Relaxed structures: Cu3PS4

The amount of I in Cu3PS4 was varied, by putting it in place of one S atom (site 2 of 3) in cells of 64, 32 and 16 atoms. In each cell the atoms and the lattice relaxed.

Cu3PS4 (Pmn21), relaxed in LDA (GPAW):
{"group": "Pmn2_1", "cell": {"a": 7.107, "b": 6.187, "c": 5.944}, "sites": [["Cu", "2a", 0, 0.1527, 0.9977], ["Cu", "4b", 0.247, 0.3251, 0.4898], ["P", "2a", 0, 0.8265, 0.4998], ["S", "2a", 0, 0.141, 0.6222], ["S", "2a", 0, 0.8221, 0.1498], ["S", "4b", 0.2408, 0.6661, 0.6168]]}

Cu3PS4 (Pmn21), relaxed in SCAN+rVV10 (VASP):
{"group": "Pmn2_1", "cell": {"a": 7.168, "b": 6.239, "c": 6.006}, "sites": [["Cu", "2a", 0, 0.1527, 0.9932], ["Cu", "4b", 0.2484, 0.3246, 0.4905], ["P", "2a", 0, 0.8254, 0.5003], ["S", "2a", 0, 0.1364, 0.6192], ["S", "2a", 0, 0.8227, 0.156], ["S", "4b", 0.2374, 0.6681, 0.6165]]}

Cu3PS4 (Pmn21), relaxed in HSE12 (our DFT code):
{"group": "Pmn2_1", "cell": {"a": 7.296, "b": 6.349, "c": 6.083}, "sites": [["Cu", "2a", 0, 0.1477, 0.9992], ["Cu", "4b", 0.246, 0.3223, 0.4896], ["P", "2a", 0, 0.8236, 0.5003], ["S", "2a", 0, 0.1272, 0.618], ["S", "2a", 0, 0.818, 0.1617], ["S", "4b", 0.2315, 0.67, 0.6122]]}

I substituting for S (site 2 of 3) in Cu3PS4 (Pmn21), 3.12% I, spin-polarized, relaxed in r2SCAN (our DFT code):
64
Lattice="-7.2402 6.3245 6.1304 7.2402 -6.2937 6.0982 7.2402 6.3245 6.1304" pbc="T T T"
S -1.723 2.095 2.339
S 1.723 2.095 2.339
P 0 1.124 3.054
S 0 1.164 5.143
S 3.59 0.863 5.348
S 5.321 -2.101 5.375
S -1.932 4.216 5.388
S 1.932 4.216 5.388
S 5.31 4.233 5.429
Cu 0 5.305 6.009
P 3.611 -1.083 6.105
P -3.612 5.245 6.121
P 3.612 5.245 6.121
Cu 7.24 5.354 6.136
Cu 5.425 -4.254 6.166
Cu -1.832 2.069 6.192
Cu 1.832 2.069 6.192
Cu 7.24 -1.241 6.289
Cu 5.042 2.195 6.437
S 3.606 -1.107 8.193
S -3.607 5.205 8.213
S 3.607 5.205 8.213
S 0 5.4 8.266
S 7.24 5.499 8.432
S -1.74 8.427 8.352
S 1.74 8.427 8.352
S -1.705 2.11 8.461
S 1.705 2.11 8.461
S 7.24 -0.863 8.553
S 5.478 2.155 8.64
S 9.003 2.155 8.64
P 0 7.373 8.934
Cu 5.401 -2.053 9.22
Cu 9.079 -2.053 9.22
Cu 3.574 0.952 9.189
P 0 1.105 9.17
P 7.24 1.127 9.21
Cu -1.768 4.289 9.226
Cu 1.768 4.289 9.226
Cu -3.59 7.288 9.176
Cu 3.59 7.288 9.176
Cu 5.454 4.365 9.26
Cu 9.026 4.365 9.26
S 0 1.138 11.259
S 7.24 1.149 11.29
S 3.602 0.887 11.476
S 10.878 0.887 11.476
S 1.919 4.224 11.505
S 5.349 4.286 11.523
S 9.131 4.286 11.523
S 3.65 7.187 11.478
S 1.93 10.558 11.559
I 0 7.557 11.693
Cu 5.381 2.111 12.2
Cu 9.1 2.111 12.2
P 3.629 5.241 12.235
Cu 1.815 2.07 12.297
Cu 7.24 5.422 12.288
Cu 2.198 8.52 12.568
S 3.634 5.218 14.323
S 7.24 5.474 14.579
Cu 3.667 7.277 15.319
Cu 5.451 4.244 15.365
Cu 9.03 4.244 15.365

I substituting for S (site 2 of 3) in Cu3PS4 (Pmn21), 3.12% I, spin-polarized, relaxed in PBEsol (our DFT code):
64
Lattice="-7.178 6.2768 6.0734 7.178 -6.2468 6.0421 7.178 6.2768 6.0734" pbc="T T T"
S -1.731 2.088 2.312
S 1.731 2.088 2.312
P 0 1.115 3.027
S 0 1.157 5.126
S 5.295 -2.1 5.317
S 3.559 0.871 5.281
S -1.895 4.172 5.334
S 1.895 4.172 5.334
S 5.285 4.191 5.369
Cu 0 5.268 5.951
Cu 5.378 -4.224 6.108
P 3.58 -1.077 6.051
Cu -1.826 2.051 6.134
Cu 1.826 2.051 6.134
P -3.58 5.209 6.064
P 3.58 5.209 6.064
Cu 7.178 5.304 6.071
Cu 7.178 -1.228 6.22
Cu 4.984 2.187 6.375
S 3.573 -1.095 8.147
S -3.575 5.165 8.164
S 3.575 5.165 8.164
S 0 5.338 8.19
S 7.178 5.437 8.34
S -1.749 8.375 8.276
S 1.749 8.375 8.276
S -1.711 2.105 8.378
S 1.711 2.105 8.378
S 7.178 -0.889 8.457
S 5.405 2.157 8.556
S 8.951 2.157 8.556
P 0 7.317 8.881
Cu 5.355 -2.04 9.135
Cu 9.001 -2.04 9.135
Cu 3.543 0.949 9.1
P 0 1.092 9.085
P 7.178 1.114 9.103
Cu -1.749 4.254 9.138
Cu 1.749 4.254 9.138
Cu -3.563 7.234 9.083
Cu 3.563 7.234 9.083
Cu 5.41 4.338 9.177
Cu 8.946 4.338 9.177
S 0 1.122 11.183
S 7.178 1.135 11.197
S 3.572 0.903 11.361
S 10.784 0.903 11.361
S 1.883 4.177 11.39
S 5.328 4.243 11.415
S 9.028 4.243 11.415
S 3.619 7.148 11.354
S 1.893 10.468 11.443
I 0 7.505 11.602
Cu 5.34 2.093 12.088
Cu 9.016 2.093 12.088
P 3.598 5.2 12.124
Cu 1.8 2.053 12.182
Cu 7.178 5.382 12.172
Cu 2.194 8.464 12.448
S 3.605 5.182 14.22
S 7.178 5.407 14.435
Cu 5.405 4.212 15.221
Cu 8.951 4.212 15.221
Cu 3.636 7.226 15.174

I substituting for S (site 2 of 3) in Cu3PS4 (Pmn21), 3.12% I, spin-polarized, relaxed in HSE12 (our DFT code):
64
Lattice="-7.3088 6.381 6.1864 7.3088 -6.3459 6.1498 7.3088 6.381 6.1864" pbc="T T T"
S -1.696 2.105 2.379
S 1.696 2.105 2.379
P 0 1.148 3.075
S 0 1.194 5.141
S 5.335 -2.094 5.447
S 3.633 0.823 5.416
S -1.989 4.265 5.456
S 1.989 4.265 5.456
S 5.324 4.276 5.501
Cu 0 5.373 6.053
Cu 5.465 -4.302 6.22
P 3.65 -1.1 6.154
Cu -1.851 2.072 6.248
Cu 1.851 2.072 6.248
P -3.647 5.274 6.171
P 3.647 5.274 6.171
Cu 7.309 -1.184 6.339
Cu 5.107 2.191 6.513
S 3.642 -1.135 8.218
S -3.641 5.228 8.24
S 3.641 5.228 8.24
S 0 5.505 8.343
S -1.711 8.483 8.431
S 1.711 8.483 8.431
S 7.309 5.604 8.524
S 7.309 -0.801 8.646
S -1.683 2.116 8.556
S 1.683 2.116 8.556
S 5.58 2.16 8.742
S 9.038 2.16 8.742
P 0 7.452 9.004
P 0 1.13 9.248
Cu -3.616 7.325 9.248
Cu 3.616 7.325 9.248
Cu 5.459 -2.049 9.304
Cu 9.159 -2.049 9.304
Cu 3.609 0.933 9.259
P 7.309 1.153 9.305
Cu -1.774 4.346 9.311
Cu 1.774 4.346 9.311
Cu 5.511 4.423 9.341
Cu 9.107 4.423 9.341
S 0 1.175 11.315
S 7.309 1.178 11.363
S 3.634 0.843 11.586
S 10.983 0.843 11.586
S 1.974 4.287 11.633
S 5.354 4.34 11.639
S 9.263 4.34 11.639
S 3.676 7.204 11.602
S 1.985 10.657 11.687
I 0 7.661 11.77
Cu 5.422 2.12 12.301
Cu 9.196 2.12 12.301
P 3.659 5.281 12.34
Cu 1.843 2.079 12.407
Cu 7.309 5.496 12.387
Cu 0 11.811 12.366
Cu 2.201 8.572 12.699
S 3.667 5.246 14.405
S 7.309 5.579 14.723
Cu 3.7 7.314 15.445
Cu 5.51 4.29 15.503
Cu 9.108 4.29 15.503

I substituting for S (site 2 of 3) in Cu3PS4 (Pmn21), 3.12% I, spin-polarized, relaxed in HSE06 (our DFT code):
64
Lattice="-7.3057 6.3803 6.1831 7.3057 -6.3456 6.147 7.3057 6.3803 6.1831" pbc="T T T"
S -1.703 2.107 2.375
S 1.704 2.107 2.375
P 0 1.146 3.075
S 0 1.192 5.148
S 5.34 -2.099 5.44
S 3.63 0.831 5.408
S -1.981 4.262 5.45
S 1.981 4.262 5.45
S 5.328 4.274 5.494
Cu 0 5.371 6.051
Cu 5.465 -4.3 6.217
P 3.648 -1.099 6.151
Cu -1.852 2.074 6.244
Cu 1.852 2.074 6.244
P -3.646 5.276 6.168
P 3.646 5.276 6.168
Cu 7.306 -1.193 6.336
Cu 5.1 2.195 6.508
S 3.64 -1.133 8.223
S -3.639 5.23 8.244
S 3.639 5.23 8.244
S 0 5.495 8.338
S -1.719 8.485 8.426
S 1.719 8.485 8.426
S -1.689 2.118 8.549
S 1.689 2.118 8.549
S 7.306 5.595 8.517
S 7.306 -0.812 8.638
S 5.568 2.164 8.735
S 9.043 2.164 8.735
P 0 7.449 9.006
P 0 1.127 9.243
Cu -3.615 7.327 9.243
Cu 3.615 7.327 9.243
Cu 5.456 -2.052 9.298
Cu 9.156 -2.052 9.298
Cu 3.607 0.936 9.254
P 7.306 1.151 9.298
Cu -1.774 4.343 9.304
Cu 1.774 4.343 9.304
Cu 5.508 4.42 9.337
Cu 9.104 4.42 9.337
S 0 1.171 11.317
S 7.306 1.176 11.363
S 3.633 0.851 11.578
S 10.979 0.851 11.578
S 1.966 4.282 11.623
S 5.36 4.336 11.631
S 9.251 4.336 11.631
S 3.675 7.211 11.591
S 1.977 10.654 11.677
I 0 7.656 11.771
Cu 5.421 2.121 12.296
Cu 9.19 2.121 12.296
P 3.658 5.282 12.335
Cu 1.841 2.08 12.4
Cu 7.306 5.494 12.382
Cu 0 11.806 12.361
Cu 2.205 8.575 12.691
S 3.666 5.248 14.406
S 7.306 5.569 14.712
Cu 3.698 7.317 15.438
Cu 5.506 4.288 15.494
Cu 9.105 4.288 15.494

I substituting for S (site 2 of 3) in Cu3PS4 (Pmn21), 6.25% I, spin-polarized, relaxed in r2SCAN (our DFT code):
32
Lattice="0 -6.3591 -6.2374 0 6.2816 -6.1565 7.2583 -0.0388 -6.1969" pbc="T T T"
S 5.382 -2.128 -13.159
S 3.63 0.779 -13.182
Cu 5.403 -4.307 -12.469
P 3.655 -1.153 -12.418
Cu 5.061 2.102 -12.021
S 3.644 -1.195 -10.318
S 0 -0.998 -10.285
S 3.615 5.125 -10.278
S 5.524 -4.296 -10.205
S 1.734 2.025 -10.164
S 5.491 2.062 -9.82
P 0 0.962 -9.57
Cu 3.709 -5.452 -9.344
Cu 1.769 -2.025 -9.255
Cu 3.549 0.869 -9.303
Cu 5.415 -2.202 -9.248
Cu 1.844 4.119 -9.207
Cu 5.489 4.296 -9.215
S 0 -5.265 -7.201
S 5.261 -2.166 -6.95
S 1.877 -2.089 -6.962
S 3.628 0.818 -6.985
S 1.998 4.154 -6.91
I 0 1.243 -6.78
Cu 1.855 -4.268 -6.272
Cu 0 5.225 -6.317
P 3.603 -1.114 -6.221
Cu 0 -1.214 -5.975
Cu 2.197 2.141 -5.824
S 0 -0.923 -3.704
S 1.768 2.101 -3.623
P 0 1.073 -3.049

I substituting for S (site 2 of 3) in Cu3PS4 (Pmn21), 6.25% I, spin-polarized, relaxed in PBEsol (our DFT code):
32
Lattice="0 -6.3136 -6.1745 0 6.2352 -6.093 7.1901 -0.0392 -6.1338" pbc="T T T"
S 3.597 0.789 -13.065
S 5.351 -2.125 -13.034
Cu 5.347 -4.278 -12.346
P 3.62 -1.146 -12.289
Cu 4.995 2.089 -11.893
S 3.613 -1.188 -10.18
S 0 -1.012 -10.191
S 5.451 -4.254 -10.104
S 1.739 2.021 -10.063
S 3.577 5.086 -10.14
S 5.411 2.063 -9.715
P 0 0.949 -9.443
Cu 3.677 -5.413 -9.258
Cu 5.371 -2.193 -9.151
Cu 1.75 -2.004 -9.163
Cu 3.513 0.861 -9.218
Cu 1.82 4.082 -9.11
Cu 5.44 4.27 -9.122
S 0 -5.231 -7.109
S 5.235 -2.166 -6.884
S 1.839 -2.086 -6.901
S 3.593 0.828 -6.932
S 1.955 4.108 -6.843
I 0 1.244 -6.695
Cu 0 5.179 -6.267
Cu 1.843 -4.239 -6.212
P 3.57 -1.107 -6.156
Cu 0 -1.195 -5.927
Cu 2.195 2.128 -5.759
S 0 -0.945 -3.682
S 1.779 2.102 -3.582
P 0 1.062 -3.031

I substituting for S (site 2 of 3) in Cu3PS4 (Pmn21), 6.25% I, spin-polarized, relaxed in HSE12 (our DFT code):
32
Lattice="0 -6.4067 -6.2978 0 6.3255 -6.213 7.3288 -0.0406 -6.2554" pbc="T T T"
S 5.402 -2.126 -13.262
S 3.674 0.733 -13.291
Cu 5.451 -4.357 -12.598
P 3.695 -1.181 -12.543
Cu 5.128 2.084 -12.117
S 3.683 -1.231 -10.472
S 0 -0.948 -10.368
S 3.646 5.135 -10.43
S 5.617 -4.342 -10.3
S 1.712 2.025 -10.257
S 5.596 2.055 -9.889
P 0 0.992 -9.679
Cu 3.753 -5.526 -9.44
Cu 3.576 0.84 -9.398
Cu 5.477 -2.205 -9.332
Cu 1.778 -2.024 -9.342
Cu 1.852 4.161 -9.289
Cu 5.551 4.342 -9.3
S 0 -5.295 -7.301
S 5.271 -2.182 -6.995
S 1.927 -2.086 -7.006
S 3.654 0.773 -7.035
S 2.058 4.184 -6.952
I 0 1.287 -6.891
Cu 0 5.279 -6.375
Cu 1.878 -4.317 -6.342
P 3.633 -1.14 -6.288
Cu 0 -1.16 -6.033
Cu 2.201 2.124 -5.861
S 0 -0.865 -3.725
S 1.733 2.095 -3.633
P 0 1.093 -3.064

I substituting for S (site 2 of 3) in Cu3PS4 (Pmn21), 6.25% I, spin-polarized, relaxed in HSE06 (our DFT code):
32
Lattice="0 -6.4072 -6.293 0 6.3269 -6.2092 7.3241 -0.0401 -6.2511" pbc="T T T"
S 5.404 -2.13 -13.256
S 3.671 0.741 -13.286
Cu 5.447 -4.355 -12.587
P 3.692 -1.178 -12.534
Cu 5.12 2.089 -12.11
S 3.68 -1.227 -10.455
S 0 -0.955 -10.363
S 3.644 5.14 -10.413
S 5.606 -4.339 -10.293
S 1.718 2.028 -10.251
S 5.582 2.06 -9.885
P 0 0.99 -9.664
Cu 3.75 -5.522 -9.436
Cu 3.574 0.845 -9.394
Cu 5.473 -2.208 -9.326
Cu 1.778 -2.026 -9.337
Cu 1.851 4.159 -9.284
Cu 5.546 4.342 -9.295
S 0 -5.296 -7.289
S 5.275 -2.183 -6.993
S 1.92 -2.09 -7.005
S 3.653 0.781 -7.034
S 2.049 4.184 -6.951
I 0 1.283 -6.876
Cu 0 5.279 -6.371
Cu 1.877 -4.314 -6.336
P 3.632 -1.138 -6.283
Cu 0 -1.169 -6.029
Cu 2.204 2.129 -5.859
S 0 -0.875 -3.726
S 1.742 2.1 -3.634
P 0 1.092 -3.064

I substituting for S (site 2 of 3) in Cu3PS4 (Pmn21), 12.5% I, relaxed in r2SCAN (our DFT code):
16
Lattice="0 0.0578 6.3055 0 6.3947 0.0607 -7.3064 0 0" pbc="T T T"
Cu 0 5.105 0.105
Cu -5.027 2.236 0.249
Cu -2.28 2.236 0.249
S -3.653 5.281 2.142
S -5.481 2.174 2.448
S -1.825 2.174 2.448
S 0 5.445 2.378
P 0 1.089 2.907
Cu -3.653 0.946 3.11
Cu -5.485 4.34 3.25
Cu -1.822 4.34 3.25
S -3.653 0.885 5.441
S -5.33 4.34 5.571
S -1.976 4.34 5.571
I 0 1.311 5.691
P -3.653 5.378 6.336

I substituting for S (site 2 of 3) in Cu3PS4 (Pmn21), 12.5% I, relaxed in PBEsol (our DFT code):
16
Lattice="0 0.0302 6.1933 0 6.3596 0.032 -7.2724 0 0" pbc="T T T"
Cu 0 5.075 0.095
Cu -5.006 2.228 0.211
Cu -2.266 2.228 0.211
S -3.636 5.242 2.137
S 0 5.379 2.338
S -5.404 2.17 2.396
S -1.868 2.17 2.396
P 0 1.104 2.82
Cu -3.636 0.927 3.062
Cu -5.455 4.308 3.172
Cu -1.817 4.308 3.172
S -3.636 0.858 5.335
S -5.327 4.279 5.451
S -1.946 4.279 5.451
I 0 1.252 5.554
P -3.636 5.314 6.215

I substituting for S (site 2 of 3) in Cu3PS4 (Pmn21), 12.5% I, relaxed in LDA (GPAW):
16
Lattice="0 0.0182 6.1092 0 6.3175 0.0193 -7.2468 0 0" pbc="T T T"
P -3.623 5.245 0.023
Cu 0 5.036 0.097
Cu -4.999 2.217 0.193
Cu -2.248 2.217 0.193
S -3.623 5.205 2.124
S 0 5.323 2.318
S -5.354 2.154 2.366
S -1.893 2.154 2.366
P 0 1.109 2.717
Cu -3.623 0.916 3.039
Cu -5.431 4.275 3.121
Cu -1.816 4.275 3.121
S -3.623 0.845 5.276
I 0 1.219 5.428
S -5.313 4.239 5.374
S -1.933 4.239 5.374

I substituting for S (site 2 of 3) in Cu3PS4 (Pmn21), 12.5% I, relaxed in HSE06 (our DFT code):
16
Lattice="0 0.0968 6.3384 0 6.4391 0.1002 -7.3572 0 0" pbc="T T T"
Cu 0 5.144 0.113
Cu -5.071 2.222 0.284
Cu -2.286 2.222 0.284
S -3.679 5.313 2.145
S 0 5.565 2.411
S -5.584 2.202 2.497
S -1.773 2.202 2.497
P 0 1.12 2.929
Cu -3.679 0.959 3.098
Cu -5.538 4.413 3.289
Cu -1.819 4.413 3.289
S -3.679 0.892 5.492
S -5.335 4.408 5.647
S -2.022 4.408 5.647
I 0 1.374 5.712
P -3.679 5.435 6.393
